Relaxed structures from a DFT study of interstitial As in GaP (F-43m)

They can include metastable forms and reference structures, such as a clean host or a free molecule. Learned potentials proposed many of the starting structures, and made any amorphous part.

A periodic cell (AsGa27P27, net moment 1 μB), relaxed in HSE06:
55
Lattice="-8.178 0 8.178 0 8.178 8.178 -8.178 8.178 0" pbc="T T T"
Ga -2.729 2.726 0.005
As -7.658 9.095 2.197
Ga -2.706 0.015 2.716
Ga -5.444 2.739 2.733
Ga -2.728 5.447 2.741
Ga -8.168 5.46 2.711
Ga -5.325 8.094 2.776
P -4.08 4.085 4.103
P -6.783 6.777 4.108
P -9.587 9.572 4.132
Ga -8.168 2.737 5.437
Ga -10.899 5.467 5.446
Ga -8.169 8.191 5.425
Ga -5.453 0.01 5.463
Ga -5.445 5.445 5.452
Ga -0.015 5.443 5.457
Ga -10.926 10.884 5.474
Ga -5.46 10.905 5.457
P -6.851 4.143 6.799
P -9.545 6.849 6.796
P -4.086 6.816 6.812
P -6.825 9.546 6.809
P -12.261 9.554 6.806
P -9.558 12.261 6.805
Ga -5.357 2.948 8.096
Ga -0.063 8.083 8.056
Ga -2.731 5.44 8.172
Ga -8.182 5.521 8.168
Ga -10.914 8.188 8.173
Ga -5.44 8.2 8.163
Ga -8.184 10.92 8.168
Ga -5.453 13.615 8.175
P -14.203 9.083 8.748
P -9.575 4.163 9.498
P -12.215 6.751 9.537
P -6.814 6.859 9.538
P -9.541 9.548 9.527
P -4.086 9.548 9.547
P -6.812 12.258 9.54
P -9.572 14.952 9.511
P -12.248 12.325 9.584
Ga -5.443 5.528 10.908
Ga -8.187 8.202 10.91
Ga -10.886 10.915 10.893
Ga -8.323 3.031 11.057
P -9.537 6.818 12.267
P -6.806 9.546 12.268
P -12.254 9.569 12.266
P -14.944 12.347 12.303
P -9.534 12.283 12.262
P -12.249 15.03 12.274
Ga -10.903 8.178 13.626
P -14.994 14.933 14.945
P -9.54 9.565 14.979
P -12.255 12.267 14.982

A periodic cell (AsGa27P27, charge -2, net moment 1 μB), relaxed in HSE06:
55
Lattice="-8.178 0 8.178 0 8.178 8.178 -8.178 8.178 0" pbc="T T T"
Ga -8.158 10.854 2.709
P -6.809 6.769 4.034
P -9.534 9.465 4.015
P -4.053 4.054 4.055
Ga -5.413 5.449 5.414
Ga -8.168 8.143 5.409
Ga -10.845 10.851 5.384
Ga -8.164 13.647 5.539
Ga -5.796 0.493 5.799
P -6.787 4.098 6.788
P -9.542 6.773 6.773
P -4.033 6.769 6.812
P -6.788 9.47 6.793
P -12.184 9.641 6.849
P -9.544 12.162 6.778
Ga -7.671 0.435 7.674
P -7.831 14.583 7.821
Ga -10.905 8.136 8.142
Ga -8.164 5.447 8.165
Ga -5.405 8.143 8.174
Ga -8.155 10.843 8.157
Ga -2.702 10.852 8.164
Ga -13.547 10.998 8.21
Ga -10.848 13.56 8.189
Ga -5.54 13.647 8.15
P -9.446 14.923 9.446
P -9.518 4.054 9.523
P -12.272 6.779 9.5
P -6.771 6.772 9.546
P -9.525 9.481 9.527
P -4.008 9.462 9.542
P -14.903 9.613 9.527
P -6.771 12.161 9.543
P -12.223 12.289 9.578
Ga -5.381 10.849 10.847
Ga -8.185 13.559 10.847
Ga -10.881 5.434 10.875
Ga -8.143 8.135 10.905
Ga -13.617 8.15 10.86
Ga -10.889 10.856 10.888
Ga -10.842 16.167 10.856
Ga -13.595 13.595 10.965
P -6.849 9.638 12.186
P -15.021 12.189 12.249
P -9.575 12.287 12.22
P -9.505 6.777 12.267
P -12.25 9.492 12.254
P -12.279 15.007 12.283
Ga -8.211 10.995 13.548
Ga -10.859 8.149 13.619
Ga -13.61 10.875 13.616
Ga -10.958 13.593 13.593
As -14.037 14.535 14.024
P -9.527 9.609 14.909
P -12.235 12.184 15.025

A periodic cell (AsGa27P27, charge +2, net moment 1 μB), relaxed in DD-RSH-CAM:
55
Lattice="-8.178 0 8.178 0 8.178 8.178 -8.178 8.178 0" pbc="T T T"
Ga -2.77 5.409 2.706
Ga -0.232 2.688 2.756
Ga -5.411 8.055 2.769
P -4.114 4.049 4.068
P -6.848 6.764 4.08
P -9.593 9.455 4.137
Ga -2.758 2.701 5.423
Ga -5.474 5.41 5.413
Ga -2.772 8.147 5.409
Ga -0.124 5.512 5.49
Ga -8.175 8.116 5.463
Ga -5.439 10.837 5.509
P -6.851 4.07 6.765
P -9.534 6.762 6.826
P -4.143 6.801 6.769
P -12.224 9.459 6.766
P -6.852 9.51 6.811
P -9.562 12.218 6.799
Ga -5.428 2.688 7.954
Ga -0.165 8.044 8.021
Ga -2.694 5.511 8.059
Ga -8.178 5.392 8.179
Ga -10.895 8.12 8.182
Ga -5.466 8.169 8.153
Ga -8.187 10.881 8.173
Ga -2.769 10.862 8.163
Ga -5.479 13.585 8.178
P -9.594 4.072 9.507
P -12.277 6.765 9.51
P -6.863 6.826 9.498
As -15.042 9.426 9.5
P -9.549 9.51 9.509
P -4.115 9.507 9.53
P -12.234 12.226 9.516
P -6.831 12.229 9.53
P -9.57 14.943 9.544
P -13.98 11.298 10.562
Ga -5.453 5.671 10.908
Ga -8.209 8.168 10.894
Ga -2.749 8.163 10.874
Ga -10.852 10.835 10.921
Ga -5.473 10.869 10.887
Ga -8.182 13.583 10.882
P -9.592 6.798 12.218
P -6.831 9.508 12.243
P -12.287 9.515 12.252
P -15.026 12.225 12.306
P -9.548 12.248 12.255
P -12.222 15.003 12.317
Ga -5.487 8.165 13.611
Ga -8.198 10.859 13.592
Ga -10.89 13.578 13.646
P -9.603 9.533 14.937
P -12.283 12.252 14.99
P -14.994 14.947 14.969

A periodic cell (AsGa27P27, net moment 1 μB), relaxed in DD-RSH-CAM:
55
Lattice="-8.178 0 8.178 0 8.178 8.178 -8.178 8.178 0" pbc="T T T"
As -7.658 9.09 2.197
Ga -2.702 0.014 2.714
Ga -5.444 2.739 2.733
Ga -2.726 5.444 2.743
Ga -8.168 5.461 2.71
Ga -5.324 8.095 2.777
P -4.08 4.084 4.104
P -6.782 6.776 4.108
P -9.584 9.573 4.128
Ga -8.168 2.735 5.435
Ga -10.899 5.466 5.446
Ga -8.168 8.191 5.422
Ga -5.454 0.01 5.465
Ga -5.445 5.442 5.455
Ga -0.016 5.441 5.456
Ga -10.928 10.881 5.474
Ga -5.459 10.902 5.458
P -6.858 4.144 6.8
P -4.086 6.817 6.812
P -9.547 6.853 6.792
P -6.826 9.546 6.809
P -12.266 9.554 6.81
P -9.559 12.259 6.804
Ga -5.361 2.953 8.101
Ga -0.063 8.083 8.056
Ga -2.734 5.436 8.171
Ga -8.183 5.527 8.167
Ga -10.916 8.187 8.174
Ga -5.439 8.201 8.162
Ga -8.184 10.919 8.168
Ga -2.731 10.901 8.183
Ga -5.454 13.614 8.175
P -14.201 9.075 8.746
P -9.575 4.165 9.49
P -12.214 6.749 9.537
P -6.814 6.863 9.537
P -9.542 9.547 9.526
P -4.086 9.547 9.548
P -6.813 12.258 9.54
P -9.573 14.95 9.508
P -12.248 12.327 9.592
Ga -5.442 5.535 10.909
Ga -8.188 8.203 10.91
Ga -10.884 10.914 10.895
Ga -8.32 3.037 11.056
P -9.537 6.819 12.267
P -6.804 9.546 12.268
P -12.253 9.571 12.267
P -14.936 12.349 12.304
P -9.533 12.285 12.261
P -12.246 15.034 12.276
Ga -10.903 8.179 13.626
P -14.995 14.93 14.944
P -9.54 9.566 14.978
P -12.256 12.268 14.983

A periodic cell (AsGa27P27, charge -2, net moment 1 μB), relaxed in DD-RSH-CAM:
55
Lattice="-8.178 0 8.178 0 8.178 8.178 -8.178 8.178 0" pbc="T T T"
Ga -8.159 10.853 2.709
P -6.81 6.767 4.035
P -9.535 9.465 4.012
P -4.053 4.055 4.054
Ga -5.414 5.447 5.415
Ga -8.169 8.143 5.407
Ga -10.844 10.85 5.38
Ga -5.433 10.875 5.44
Ga -8.166 13.643 5.538
Ga -5.785 0.499 5.788
P -6.787 4.095 6.788
P -9.541 6.772 6.772
P -4.034 6.766 6.813
P -6.788 9.468 6.794
P -9.544 12.16 6.778
P -12.176 9.643 6.853
Ga -7.67 0.434 7.672
P -7.829 14.576 7.818
Ga -10.903 8.132 8.142
Ga -8.164 5.444 8.165
Ga -5.403 8.142 8.175
Ga -8.154 10.841 8.157
Ga -2.702 10.851 8.166
Ga -13.546 10.998 8.212
Ga -10.844 13.562 8.191
Ga -5.54 13.643 8.151
P -9.437 14.936 9.438
P -9.52 4.054 9.525
P -12.273 6.777 9.499
P -6.77 6.77 9.544
P -9.525 9.478 9.527
P -4.005 9.461 9.543
P -14.902 9.611 9.532
P -6.771 12.16 9.543
P -12.222 12.295 9.583
Ga -5.377 10.848 10.846
Ga -8.186 13.561 10.843
Ga -10.881 5.435 10.875
Ga -13.617 8.147 10.862
Ga -8.143 8.131 10.903
Ga -10.889 10.854 10.888
Ga -10.84 16.166 10.854
Ga -13.597 13.599 10.973
P -6.854 9.641 12.178
P -9.581 12.293 12.219
P -9.506 6.777 12.267
P -12.252 9.492 12.255
P -15.025 12.19 12.253
P -12.286 15.022 12.289
Ga -8.214 10.995 13.547
Ga -10.862 8.146 13.619
Ga -10.965 13.597 13.595
As -14.037 14.535 14.024
P -9.531 9.606 14.908
P -12.238 12.186 15.029

A periodic cell (AsGa27P27, net moment 1 μB), relaxed in HSE06:
55
Lattice="-8.178 0 8.178 0 8.178 8.178 -8.178 8.178 0" pbc="T T T"
Ga -2.72 2.722 0.008
Ga -5.391 5.359 0.12
Ga -5.436 2.721 2.726
Ga -8.18 5.466 2.716
Ga -2.729 5.451 2.727
Ga -5.461 8.193 2.733
Ga -8.181 10.893 2.725
P -4.088 4.093 4.095
P -6.819 6.826 4.085
P -9.547 9.537 4.077
Ga -5.289 0.301 5.303
Ga -2.724 2.717 5.441
Ga -8.189 2.793 5.443
Ga -0.124 5.354 5.399
Ga -5.448 5.474 5.447
Ga -8.187 8.188 5.448
Ga -10.922 5.471 5.458
Ga -5.468 10.912 5.465
P -6.818 4.122 6.816
P -9.55 6.826 6.817
P -4.08 6.825 6.815
P -6.817 9.53 6.822
P -9.599 12.209 6.817
P -12.233 9.621 6.862
P -7.606 14.539 7.599
Ga -5.445 2.797 8.19
Ga -8.188 5.473 8.188
Ga -2.722 5.462 8.183
Ga -10.907 8.184 8.175
Ga -5.445 8.183 8.187
Ga -8.18 10.895 8.175
Ga -8.272 0.218 8.276
P -9.537 4.092 9.546
P -9.546 9.542 9.547
P -4.077 9.538 9.547
P -12.269 6.835 9.552
P -6.82 6.828 9.554
P -14.955 9.6 9.555
P -6.814 12.208 9.59
P -12.261 12.299 9.566
P -9.558 15.006 9.553
Ga -5.464 5.469 10.925
Ga -8.18 8.183 10.91
Ga -10.91 10.911 10.908
Ga -10.882 16.341 10.884
P -6.853 9.611 12.238
P -15.023 12.232 12.241
P -12.22 15.022 12.215
P -9.552 6.828 12.273
P -12.277 9.556 12.275
P -9.561 12.299 12.256
Ga -10.911 8.195 13.634
As -14.154 14.553 14.156
P -9.556 9.597 14.961
P -12.238 12.229 15.019

A periodic cell (AsGa27P27, net moment 1 μB), relaxed in DD-RSH-CAM:
55
Lattice="-8.178 0 8.178 0 8.178 8.178 -8.178 8.178 0" pbc="T T T"
Ga -2.725 2.721 0.003
As -7.642 8.742 1.894
Ga -5.438 2.744 2.701
Ga -5.327 8.117 2.815
Ga -0.084 2.851 2.852
P -4.084 4.096 4.08
P -6.805 6.78 4.119
P -9.599 9.562 4.13
Ga -5.454 5.435 5.445
Ga -8.184 8.189 5.439
Ga -2.754 2.724 5.467
Ga -2.713 8.168 5.457
Ga -5.456 10.912 5.473
Ga -8.182 13.639 5.473
P -6.836 4.095 6.773
P -9.537 6.813 6.801
P -4.091 6.812 6.792
P -12.253 9.497 6.757
P -6.818 9.538 6.813
P -9.548 12.268 6.802
Ga -0.114 8.022 7.946
Ga -5.338 2.796 7.971
Ga -2.743 5.428 8.145
Ga -8.164 5.463 8.164
Ga -10.885 8.191 8.163
Ga -5.447 8.172 8.162
Ga -8.182 10.913 8.161
Ga -5.454 13.629 8.179
P -9.538 4.104 9.516
P -12.25 6.82 9.51
P -6.809 6.815 9.534
P -4.087 9.535 9.529
P -9.541 9.555 9.532
P -12.239 12.296 9.493
P -6.822 12.274 9.529
P -9.611 14.925 9.479
P -14.206 10.356 10.029
Ga -5.451 5.429 10.876
Ga -10.901 5.457 10.893
Ga -8.189 8.171 10.883
Ga -2.708 8.172 10.874
Ga -10.918 10.919 10.878
Ga -8.189 13.648 10.876
P -6.815 9.55 12.217
P -9.548 12.277 12.236
P -12.262 14.984 12.223
P -9.537 6.811 12.266
P -12.22 9.56 12.324
P -14.99 12.312 12.322
Ga -5.445 8.179 13.549
Ga -8.175 10.914 13.571
Ga -10.904 13.639 13.611
P -9.541 9.578 14.949
P -14.936 14.983 14.931
P -12.25 12.278 14.996

A periodic cell (AsGa27P27, charge +3), relaxed in HSE06:
55
Lattice="-8.178 0 8.178 0 8.178 8.178 -8.178 8.178 0" pbc="T T T"
Ga -0.216 2.74 2.733
Ga -2.778 5.408 2.7
Ga -5.455 7.954 2.727
P -4.122 4.058 4.058
P -6.872 6.772 4.104
P -9.596 9.496 4.092
Ga -2.777 2.699 5.405
Ga -5.48 5.407 5.404
Ga -8.218 8.16 5.441
Ga -0.112 5.48 5.497
Ga -2.692 8.069 5.489
Ga -5.489 10.902 5.612
P -6.874 4.101 6.766
P -9.571 6.795 6.793
P -4.157 6.783 6.785
P -12.269 9.495 6.763
P -6.864 9.496 6.817
P -9.573 12.198 6.787
Ga -5.452 2.737 7.966
Ga -0.167 7.999 8.013
Ga -8.213 5.447 8.15
Ga -2.679 5.484 8.069
Ga -10.922 8.16 8.144
Ga -5.473 8.173 8.169
Ga -8.188 10.884 8.171
Ga -2.776 10.873 8.179
Ga -5.492 13.589 8.184
P -9.597 4.1 9.486
P -12.26 6.769 9.487
P -6.866 6.822 9.492
As -15.027 9.493 9.518
P -9.541 9.495 9.494
P -4.124 9.518 9.525
P -6.838 12.23 9.527
P -12.314 12.204 9.555
P -9.582 14.947 9.553
Ga -5.479 5.606 10.885
Ga -8.192 8.171 10.884
Ga -2.769 8.176 10.876
P -13.64 10.883 10.889
Ga -10.746 10.897 10.873
Ga -5.478 10.877 10.882
Ga -8.177 13.592 10.874
P -9.576 6.783 12.203
P -6.839 9.518 12.234
P -12.331 9.55 12.207
P -14.986 12.206 12.224
P -9.536 12.279 12.274
P -12.268 15.004 12.272
Ga -5.489 8.178 13.59
Ga -8.181 10.873 13.585
Ga -10.926 13.624 13.613
P -9.584 9.556 14.954
P -12.264 12.281 15.004
P -14.986 14.945 14.953

A periodic cell (AsGa27P27, charge +2, atomic moments summing to 0.5 μB), relaxed in HSE06:
55
Lattice="-8.178 0 8.178 0 8.178 8.178 -8.178 8.178 0" pbc="T T T"
Ga -2.769 5.41 2.707
Ga -0.235 2.685 2.752
Ga -5.41 8.056 2.771
P -4.114 4.048 4.068
P -6.845 6.762 4.081
P -9.595 9.457 4.133
Ga -2.759 2.7 5.422
Ga -5.473 5.41 5.414
Ga -2.773 8.149 5.41
Ga -0.127 5.515 5.494
Ga -8.175 8.12 5.461
Ga -5.437 10.834 5.512
P -6.85 4.069 6.766
P -9.537 6.766 6.822
P -4.14 6.799 6.77
P -12.228 9.46 6.764
P -6.85 9.509 6.813
P -9.563 12.217 6.799
Ga -5.432 2.685 7.95
Ga -0.159 8.046 8.026
Ga -2.69 5.514 8.057
Ga -8.182 5.396 8.175
Ga -10.898 8.122 8.182
Ga -5.465 8.169 8.153
Ga -8.187 10.881 8.174
Ga -2.766 10.861 8.162
Ga -5.478 13.586 8.178
P -9.592 4.071 9.508
P -12.277 6.764 9.513
P -6.864 6.825 9.497
As -15.038 9.425 9.504
P -9.546 9.508 9.511
P -4.114 9.507 9.529
P -12.231 12.218 9.517
P -6.831 12.229 9.529
P -9.569 14.944 9.542
P -13.986 11.316 10.556
Ga -5.455 5.68 10.905
Ga -8.209 8.167 10.895
Ga -2.75 8.162 10.873
Ga -10.848 10.833 10.924
Ga -5.474 10.869 10.886
Ga -8.182 13.583 10.883
P -9.592 6.797 12.221
P -6.832 9.507 12.245
P -12.286 9.513 12.253
P -15.026 12.217 12.309
P -9.547 12.246 12.256
P -12.226 15.002 12.313
Ga -5.489 8.164 13.61
Ga -8.198 10.859 13.594
Ga -10.892 13.578 13.644
P -9.6 9.527 14.94
P -12.282 12.249 14.991
P -14.997 14.947 14.97

A periodic cell (AsGa27P27, charge +1), relaxed in HSE06:
55
Lattice="-8.178 0 8.178 0 8.178 8.178 -8.178 8.178 0" pbc="T T T"
Ga -2.763 5.419 2.71
Ga -0.253 2.657 2.779
Ga -5.418 8.08 2.764
P -4.108 4.057 4.076
P -6.836 6.767 4.08
P -9.604 9.429 4.164
Ga -2.747 2.704 5.433
Ga -5.472 5.421 5.42
Ga -0.077 5.459 5.447
Ga -2.769 8.156 5.412
Ga -10.876 5.397 5.484
Ga -8.169 8.098 5.486
Ga -5.453 10.846 5.476
P -6.827 4.05 6.757
P -4.125 6.794 6.779
P -12.195 9.431 6.755
P -6.842 9.515 6.809
P -9.559 12.236 6.802
P -9.501 6.727 6.862
Ga -5.403 2.654 7.93
Ga -2.735 5.458 8.107
Ga -0.131 8.065 8.053
Ga -5.464 8.175 8.144
Ga -8.123 5.35 8.234
Ga -10.874 8.1 8.193
Ga -8.192 10.883 8.168
Ga -2.763 10.867 8.161
Ga -5.473 13.589 8.17
P -9.601 4.055 9.531
P -12.28 6.765 9.523
P -6.849 6.86 9.514
As -15.026 9.412 9.516
P -9.551 9.516 9.518
P -4.113 9.511 9.529
P -12.245 12.189 9.544
P -6.831 12.233 9.529
P -9.573 14.936 9.531
P -14.274 11.575 10.266
Ga -5.439 5.697 10.924
Ga -8.216 8.177 10.897
Ga -2.744 8.157 10.872
Ga -10.885 10.845 10.908
Ga -5.468 10.879 10.89
Ga -8.19 13.589 10.888
P -9.582 6.793 12.234
P -12.291 9.516 12.248
P -6.83 9.512 12.246
P -14.997 12.189 12.296
P -9.556 12.235 12.253
P -12.206 15.011 12.332
Ga -5.488 8.158 13.616
Ga -8.201 10.865 13.597
P -9.593 9.525 14.947
P -12.285 12.237 14.982
P -15.006 14.937 14.965

A periodic cell (AsGa27P27, atomic moments summing to 0.5 μB), relaxed in HSE06:
55
Lattice="-8.178 0 8.178 0 8.178 8.178 -8.178 8.178 0" pbc="T T T"
Ga -2.73 2.726 0.006
As -7.657 9.096 2.196
Ga -2.705 0.015 2.717
Ga -5.444 2.74 2.733
Ga -2.729 5.448 2.741
Ga -8.168 5.459 2.711
Ga -5.325 8.094 2.777
P -4.08 4.086 4.103
P -6.783 6.777 4.107
P -9.586 9.572 4.132
Ga -8.168 2.737 5.438
Ga -10.899 5.467 5.446
Ga -8.17 8.191 5.425
Ga -5.453 0.01 5.463
Ga -5.446 5.445 5.452
Ga -0.014 5.444 5.458
Ga -10.925 10.884 5.472
Ga -5.461 10.905 5.457
P -6.849 4.142 6.8
P -9.545 6.849 6.796
P -4.086 6.816 6.812
P -6.825 9.546 6.809
P -12.259 9.555 6.805
P -9.558 12.261 6.805
Ga -5.357 2.947 8.097
Ga -0.064 8.083 8.055
Ga -2.731 5.441 8.173
Ga -8.182 5.52 8.168
Ga -10.914 8.188 8.173
Ga -5.44 8.2 8.163
Ga -8.184 10.92 8.167
Ga -5.453 13.615 8.175
P -14.203 9.083 8.748
P -9.575 4.164 9.499
P -12.216 6.751 9.537
P -6.814 6.858 9.538
P -9.542 9.548 9.527
P -4.086 9.548 9.547
P -6.812 12.257 9.539
P -9.572 14.952 9.511
P -12.248 12.325 9.582
Ga -5.443 5.527 10.908
Ga -8.186 8.203 10.909
Ga -10.887 10.915 10.893
Ga -8.322 3.031 11.056
P -9.537 6.818 12.267
P -6.805 9.547 12.269
P -12.254 9.57 12.266
P -14.945 12.347 12.303
P -9.534 12.283 12.262
P -12.249 15.029 12.274
Ga -10.903 8.178 13.626
P -14.994 14.934 14.945
P -9.541 9.565 14.979
P -12.255 12.267 14.982

A periodic cell (AsGa27P27, charge -1), relaxed in HSE06:
55
Lattice="-8.178 0 8.178 0 8.178 8.178 -8.178 8.178 0" pbc="T T T"
Ga -5.421 5.422 0.025
Ga -8.151 10.86 2.707
P -6.797 6.791 4.048
P -9.53 9.494 4.044
P -4.061 4.061 4.064
Ga -5.314 0.282 5.319
Ga -8.169 2.786 5.412
Ga -0.04 5.425 5.43
Ga -5.413 5.454 5.415
Ga -8.164 8.153 5.419
Ga -10.863 10.87 5.416
P -6.79 4.11 6.792
P -9.533 6.791 6.787
P -4.047 6.793 6.799
P -6.792 9.491 6.794
P -12.205 9.607 6.835
P -9.548 12.183 6.771
P -7.663 14.511 7.659
Ga -8.224 0.207 8.217
Ga -5.412 2.787 8.171
Ga -8.168 5.451 8.171
Ga -10.888 8.155 8.15
Ga -5.417 8.154 8.167
Ga -8.15 10.872 8.15
Ga -10.848 13.601 8.152
P -9.516 4.056 9.522
P -12.247 6.806 9.522
P -6.785 6.792 9.537
P -9.517 9.516 9.519
P -4.038 9.492 9.534
P -14.929 9.583 9.525
P -6.763 12.18 9.541
P -12.233 12.285 9.547
P -9.519 14.973 9.523
Ga -8.144 13.597 10.842
Ga -10.88 5.428 10.879
Ga -13.612 8.164 10.877
Ga -8.149 8.158 10.89
Ga -10.883 10.883 10.882
Ga -5.411 10.871 10.861
Ga -13.63 13.601 10.935
Ga -10.868 16.27 10.876
P -9.524 6.808 12.245
P -6.83 9.607 12.209
P -15.021 12.19 12.236
P -9.541 12.283 12.227
P -12.224 14.983 12.231
P -12.252 9.527 12.25
Ga -10.88 8.166 13.609
Ga -13.616 10.887 13.62
Ga -10.925 13.597 13.628
As -14.126 14.533 14.123
P -9.528 9.585 14.927
P -12.219 12.182 15.02
Ga -10.877 10.86 16.335

A periodic cell (AsGa27P27, charge -2, atomic moments summing to 0.5 μB), relaxed in HSE06:
55
Lattice="-8.178 0 8.178 0 8.178 8.178 -8.178 8.178 0" pbc="T T T"
Ga -8.158 10.854 2.709
P -6.809 6.77 4.034
P -9.534 9.465 4.014
P -4.054 4.054 4.055
Ga -5.413 5.45 5.414
Ga -8.169 8.143 5.409
Ga -10.846 10.851 5.384
Ga -8.164 13.647 5.539
Ga -5.797 0.491 5.8
P -6.787 4.098 6.788
P -9.543 6.774 6.773
P -4.033 6.769 6.812
P -6.788 9.47 6.794
P -12.186 9.64 6.849
P -9.544 12.161 6.777
Ga -7.672 0.433 7.675
P -7.832 14.584 7.822
Ga -10.905 8.137 8.142
Ga -8.164 5.448 8.165
Ga -5.404 8.143 8.175
Ga -8.154 10.844 8.157
Ga -2.702 10.852 8.164
Ga -13.548 10.998 8.21
Ga -10.848 13.559 8.189
Ga -5.54 13.647 8.15
P -9.445 14.92 9.445
P -9.518 4.054 9.523
P -12.272 6.779 9.5
P -6.771 6.772 9.546
P -9.525 9.482 9.527
P -4.008 9.462 9.543
P -14.904 9.613 9.527
P -6.771 12.161 9.543
P -12.224 12.288 9.576
Ga -5.381 10.849 10.847
Ga -8.185 13.559 10.847
Ga -10.881 5.434 10.875
Ga -8.143 8.136 10.905
Ga -13.617 8.151 10.86
Ga -10.889 10.857 10.888
Ga -10.842 16.165 10.855
Ga -13.594 13.594 10.964
P -6.849 9.638 12.188
P -15.02 12.188 12.248
P -9.573 12.286 12.221
P -9.506 6.778 12.267
P -12.25 9.493 12.254
P -12.278 15.005 12.282
Ga -8.211 10.995 13.548
Ga -10.859 8.15 13.619
Ga -13.61 10.875 13.617
Ga -10.957 13.592 13.593
As -14.036 14.535 14.023
P -9.526 9.609 14.91
P -12.234 12.184 15.024

A periodic cell (AsGa27P27, charge -3), relaxed in HSE06:
55
Lattice="-8.178 0 8.178 0 8.178 8.178 -8.178 8.178 0" pbc="T T T"
Ga -8.16 10.863 2.747
P -6.81 6.753 4.039
P -9.541 9.461 4.028
P -4.05 4.049 4.053
Ga -5.421 5.426 5.423
Ga -8.173 8.129 5.411
Ga -10.834 10.858 5.403
Ga -5.947 0.588 5.956
P -6.793 4.069 6.794
P -9.545 6.753 6.773
P -4.038 6.752 6.813
P -6.789 9.464 6.794
P -12.176 9.626 6.825
P -9.513 12.186 6.763
Ga -7.631 0.522 7.638
P -7.837 14.65 7.821
Ga -10.91 8.138 8.131
Ga -8.166 5.427 8.167
Ga -5.408 8.129 8.177
Ga -13.555 10.94 8.209
Ga -8.152 10.854 8.157
Ga -2.737 10.859 8.163
Ga -10.837 13.544 8.191
P -9.443 14.913 9.443
P -9.531 4.047 9.536
P -12.283 6.784 9.491
P -6.77 6.751 9.547
P -9.515 9.47 9.52
P -4.02 9.457 9.547
P -6.756 12.184 9.517
P -12.223 12.254 9.549
P -14.939 9.613 9.572
Ga -5.399 10.854 10.838
Ga -8.187 13.544 10.837
Ga -10.886 5.449 10.878
Ga -8.129 8.136 10.911
Ga -13.629 8.151 10.862
Ga -10.882 10.846 10.881
Ga -13.573 13.554 10.942
Ga -10.84 16.161 10.853
P -6.823 9.62 12.182
P -9.547 12.253 12.221
P -12.248 14.943 12.248
P -9.499 6.783 12.276
P -12.251 9.488 12.255
P -15.018 12.205 12.263
Ga -10.862 8.149 13.631
Ga -13.61 10.879 13.616
Ga -8.21 10.939 13.553
Ga -10.937 13.554 13.572
Ga -16.268 13.711 13.743
As -13.961 14.635 13.946
P -9.568 9.606 14.942
P -12.249 12.201 15.021
Ga -13.749 13.71 16.254

A periodic cell (AsGa27P27, charge +3), relaxed in DD-RSH-CAM:
55
Lattice="-8.178 0 8.178 0 8.178 8.178 -8.178 8.178 0" pbc="T T T"
Ga -0.222 2.731 2.725
Ga -2.774 5.41 2.702
Ga -5.463 7.949 2.728
P -4.119 4.057 4.058
P -6.875 6.767 4.11
P -9.596 9.493 4.096
Ga -2.774 2.7 5.409
Ga -5.473 5.406 5.405
Ga -8.216 8.16 5.444
Ga -0.101 5.48 5.499
Ga -2.691 8.079 5.486
Ga -5.498 10.897 5.607
P -6.878 4.106 6.761
P -9.571 6.795 6.793
P -4.151 6.785 6.785
P -12.268 9.496 6.766
P -6.866 9.493 6.822
P -9.57 12.201 6.787
Ga -5.461 2.736 7.96
Ga -0.167 7.999 8.019
Ga -2.677 5.482 8.076
Ga -10.92 8.16 8.146
Ga -8.212 5.449 8.15
Ga -5.468 8.173 8.17
Ga -8.188 10.886 8.172
Ga -2.776 10.877 8.179
Ga -5.487 13.591 8.184
P -9.598 4.104 9.484
P -12.258 6.772 9.489
P -6.869 6.827 9.489
As -15.026 9.492 9.517
P -9.539 9.495 9.494
P -4.12 9.519 9.526
P -12.322 12.202 9.55
P -6.834 12.23 9.526
P -9.582 14.947 9.561
Ga -5.488 5.602 10.879
Ga -8.191 8.172 10.888
Ga -2.77 8.176 10.88
P -13.646 10.882 10.884
Ga -10.751 10.898 10.866
Ga -5.475 10.877 10.882
Ga -8.174 13.588 10.874
P -9.573 6.784 12.207
P -6.834 9.518 12.234
P -12.337 9.552 12.2
P -14.993 12.2 12.217
P -9.538 12.277 12.273
P -12.272 14.999 12.27
Ga -5.484 8.177 13.592
Ga -8.178 10.872 13.582
Ga -10.926 13.622 13.613
P -9.581 9.562 14.957
P -12.268 12.278 14.998
P -14.982 14.949 14.958

A periodic cell (AsGa27P27, charge +2, atomic moments summing to 0.5 μB), relaxed in DD-RSH-CAM:
55
Lattice="-8.178 0 8.178 0 8.178 8.178 -8.178 8.178 0" pbc="T T T"
Ga -0.239 2.677 2.744
Ga -2.766 5.41 2.71
Ga -5.406 8.055 2.772
P -4.112 4.048 4.069
P -6.844 6.761 4.081
P -9.596 9.455 4.136
Ga -2.756 2.702 5.425
Ga -5.47 5.408 5.416
Ga -2.769 8.145 5.415
Ga -0.116 5.513 5.494
Ga -8.172 8.12 5.458
Ga -5.44 10.835 5.508
P -6.856 4.07 6.762
P -9.539 6.766 6.818
P -4.14 6.797 6.776
P -12.228 9.46 6.765
P -6.851 9.508 6.811
P -9.558 12.218 6.8
Ga -5.441 2.682 7.948
Ga -0.153 8.058 8.035
Ga -2.686 5.51 8.063
Ga -8.183 5.397 8.172
Ga -10.896 8.123 8.179
Ga -5.466 8.168 8.156
Ga -8.185 10.879 8.174
Ga -2.77 10.864 8.16
Ga -5.477 13.588 8.179
P -9.595 4.073 9.504
P -12.274 6.766 9.512
P -6.87 6.828 9.496
As -15.033 9.428 9.511
P -9.549 9.508 9.51
P -4.114 9.507 9.531
P -12.243 12.218 9.514
P -6.83 12.229 9.528
P -9.567 14.946 9.546
P -13.985 11.305 10.559
Ga -5.456 5.677 10.901
Ga -8.211 8.168 10.899
Ga -2.75 8.16 10.876
Ga -10.854 10.833 10.918
Ga -5.471 10.869 10.887
Ga -8.179 13.582 10.881
P -9.59 6.796 12.224
P -6.831 9.508 12.244
P -12.284 9.513 12.255
P -15.029 12.215 12.298
P -9.55 12.246 12.251
P -12.229 15.002 12.314
Ga -5.487 8.164 13.613
Ga -8.2 10.858 13.59
Ga -10.892 13.579 13.639
P -9.601 9.532 14.942
P -12.285 12.253 14.986
P -14.996 14.951 14.976
